Relaxed structures: PtPdNi2

The outermost plane of Pd on both faces of a (11-20) film of PtPdNi2 was replaced by Fe, Co or Zn. The film has 24 atoms in its cell. They relaxed, at the in-plane lattice that an earlier step gave it.

A (11-20) film of PtPdNi2, about 8 Å thick, spin-polarized, relaxed in PBEsol:
24
Lattice="8.4992 0 0 -0.8369 4.5431 0 0 0 19.6677" pbc="T T F"
Pt 4.25 0 6.525
Pd -0.418 2.272 6.484
Ni 1.933 1.095 6.782
Ni 5.73 3.448 6.782
Pd 0 0 7.796
Ni 6.168 1.161 7.847
Pt 3.831 2.272 7.779
Ni 1.495 3.382 7.847
Pt 4.25 0 9.163
Ni 1.909 1.132 9.205
Pd -0.418 2.272 9.151
Ni 5.753 3.411 9.205
Pd 0 0 10.517
Ni 6.172 1.139 10.463
Pt 3.831 2.272 10.505
Ni 1.49 3.404 10.463
Ni 1.913 1.11 11.821
Ni 5.749 3.433 11.821
Pt 4.25 0 11.889
Pd -0.418 2.272 11.872
Ni 6.148 1.176 12.886
Ni 1.514 3.367 12.886
Pt 3.831 2.272 13.143
Pd 0 0 13.184

A (11-20) film of PtPdNi2, about 8 Å thick, spin-polarized, relaxed in r2SCAN:
24
Lattice="8.4992 0 0 -0.8369 4.5431 0 0 0 19.6677" pbc="T T F"
Pd -0.418 2.272 6.397
Pt 4.25 0 6.451
Ni 1.924 1.102 6.632
Ni 5.739 3.441 6.632
Pt 3.831 2.272 7.741
Pd 0 0 7.756
Ni 6.173 1.15 7.805
Ni 1.489 3.394 7.805
Pt 4.25 0 9.149
Pd -0.418 2.272 9.132
Ni 1.906 1.133 9.181
Ni 5.756 3.41 9.181
Pd 0 0 10.536
Ni 6.175 1.139 10.487
Pt 3.831 2.272 10.519
Ni 1.487 3.404 10.487
Pt 4.25 0 11.927
Ni 1.907 1.122 11.862
Pd -0.418 2.272 11.912
Ni 5.755 3.421 11.862
Ni 6.157 1.169 13.035
Ni 1.505 3.374 13.035
Pt 3.831 2.272 13.217
Pd 0 0 13.271

A (11-20) film of PtPdNi2, about 8 Å thick, with Fe for the outermost Pd, spin-polarized, relaxed in PBEsol:
24
Lattice="8.4992 0 0 -0.8369 4.5431 0 0 0 19.6982" pbc="T T F"
Pt 4.25 0 6.549
Fe -0.418 2.272 6.726
Ni 1.919 1.149 6.79
Ni 5.743 3.394 6.79
Pd 0 0 7.746
Ni 6.19 1.171 7.818
Pt 3.831 2.272 7.812
Ni 1.472 3.372 7.818
Pt 4.25 0 9.181
Ni 1.904 1.116 9.207
Pd -0.418 2.272 9.178
Ni 5.758 3.427 9.207
Pd 0 0 10.52
Ni 6.177 1.156 10.491
Pt 3.831 2.272 10.517
Ni 1.485 3.387 10.491
Pt 4.25 0 11.886
Ni 1.891 1.1 11.88
Ni 5.772 3.443 11.88
Pd -0.418 2.272 11.952
Ni 6.162 1.122 12.908
Ni 1.5 3.421 12.908
Fe 0 0 12.973
Pt 3.831 2.272 13.15

A (11-20) film of PtPdNi2, about 8 Å thick, with Fe for the outermost Pd, spin-polarized, relaxed in r2SCAN:
24
Lattice="8.4992 0 0 -0.8369 4.5431 0 0 0 19.6982" pbc="T T F"
Pt 4.25 0 6.509
Ni 1.913 1.164 6.731
Fe -0.418 2.272 6.702
Ni 5.749 3.379 6.731
Pd 0 0 7.709
Ni 6.183 1.18 7.778
Pt 3.831 2.272 7.803
Ni 1.479 3.363 7.778
Pt 4.25 0 9.171
Ni 1.903 1.124 9.172
Pd -0.418 2.272 9.177
Ni 5.759 3.419 9.172
Pd 0 0 10.521
Ni 6.178 1.148 10.526
Pt 3.831 2.272 10.527
Ni 1.485 3.395 10.526
Pt 4.25 0 11.895
Ni 1.898 1.091 11.92
Ni 5.764 3.452 11.92
Pd -0.418 2.272 11.989
Fe 0 0 12.996
Ni 6.167 1.108 12.967
Ni 1.495 3.435 12.967
Pt 3.831 2.272 13.189

A (11-20) film of PtPdNi2, about 8 Å thick, with Co for the outermost Pd, spin-polarized, relaxed in PBEsol:
24
Lattice="8.4992 0 0 -0.8369 4.5431 0 0 0 19.6982" pbc="T T F"
Pt 4.25 0 6.551
Ni 1.896 1.18 6.782
Co -0.418 2.272 6.76
Ni 5.766 3.364 6.782
Pd 0 0 7.738
Ni 6.195 1.163 7.831
Pt 3.831 2.272 7.808
Ni 1.468 3.38 7.831
Pt 4.25 0 9.181
Ni 1.905 1.117 9.197
Pd -0.418 2.272 9.191
Ni 5.757 3.426 9.197
Pd 0 0 10.507
Ni 6.176 1.155 10.501
Pt 3.831 2.272 10.518
Ni 1.486 3.388 10.501
Pt 4.25 0 11.89
Ni 1.886 1.109 11.867
Ni 5.776 3.434 11.867
Pd -0.418 2.272 11.96
Co 0 0 12.938
Ni 6.184 1.092 12.916
Ni 1.478 3.451 12.916
Pt 3.831 2.272 13.147

A (11-20) film of PtPdNi2, about 8 Å thick, with Co for the outermost Pd, spin-polarized, relaxed in r2SCAN:
24
Lattice="8.4992 0 0 -0.8369 4.5431 0 0 0 19.6982" pbc="T T F"
Pt 4.25 0 6.514
Ni 1.904 1.165 6.717
Co -0.418 2.272 6.696
Ni 5.759 3.378 6.717
Pd 0 0 7.721
Ni 6.184 1.17 7.787
Pt 3.831 2.272 7.799
Ni 1.478 3.373 7.787
Pt 4.25 0 9.171
Ni 1.904 1.136 9.174
Pd -0.418 2.272 9.187
Ni 5.759 3.407 9.174
Pd 0 0 10.511
Ni 6.177 1.136 10.524
Pt 3.831 2.272 10.528
Ni 1.485 3.407 10.524
Pt 4.25 0 11.899
Ni 1.897 1.102 11.911
Ni 5.766 3.441 11.911
Pd -0.418 2.272 11.977
Co 0 0 13.003
Ni 6.177 1.106 12.982
Ni 1.485 3.437 12.982
Pt 3.831 2.272 13.184

A (11-20) film of PtPdNi2, about 8 Å thick, with Zn for the outermost Pd, spin-polarized, relaxed in PBEsol:
24
Lattice="8.4992 0 0 -0.8369 4.5431 0 0 0 19.6982" pbc="T T F"
Pt 4.25 0 6.538
Zn -0.418 2.272 6.632
Ni 1.949 1.112 6.804
Ni 5.713 3.431 6.804
Pd 0 0 7.737
Pt 3.831 2.272 7.805
Ni 6.168 1.162 7.864
Ni 1.495 3.381 7.864
Pt 4.25 0 9.185
Ni 1.906 1.122 9.218
Pd -0.418 2.272 9.179
Ni 5.756 3.421 9.218
Pd 0 0 10.519
Ni 6.175 1.149 10.48
Pt 3.831 2.272 10.513
Ni 1.488 3.394 10.48
Ni 1.913 1.109 11.834
Ni 5.749 3.434 11.834
Pt 4.25 0 11.893
Pd -0.418 2.272 11.961
Ni 6.131 1.159 12.894
Ni 1.531 3.384 12.894
Zn 0 0 13.066
Pt 3.831 2.272 13.16

A (11-20) film of PtPdNi2, about 8 Å thick, with Zn for the outermost Pd, spin-polarized, relaxed in r2SCAN:
24
Lattice="8.4992 0 0 -0.8369 4.5431 0 0 0 19.6982" pbc="T T F"
Pt 4.25 0 6.514
Zn -0.418 2.272 6.608
Ni 1.93 1.143 6.74
Ni 5.732 3.4 6.74
Pd 0 0 7.704
Ni 6.17 1.166 7.822
Pt 3.831 2.272 7.802
Ni 1.493 3.377 7.822
Pt 4.25 0 9.169
Ni 1.906 1.132 9.184
Pd -0.418 2.272 9.179
Ni 5.756 3.411 9.184
Pd 0 0 10.52
Ni 6.175 1.139 10.514
Pt 3.831 2.272 10.529
Ni 1.488 3.404 10.514
Pt 4.25 0 11.896
Ni 1.911 1.106 11.876
Ni 5.751 3.438 11.876
Pd -0.418 2.272 11.994
Ni 6.15 1.128 12.958
Ni 1.512 3.415 12.958
Zn 0 0 13.091
Pt 3.831 2.272 13.184
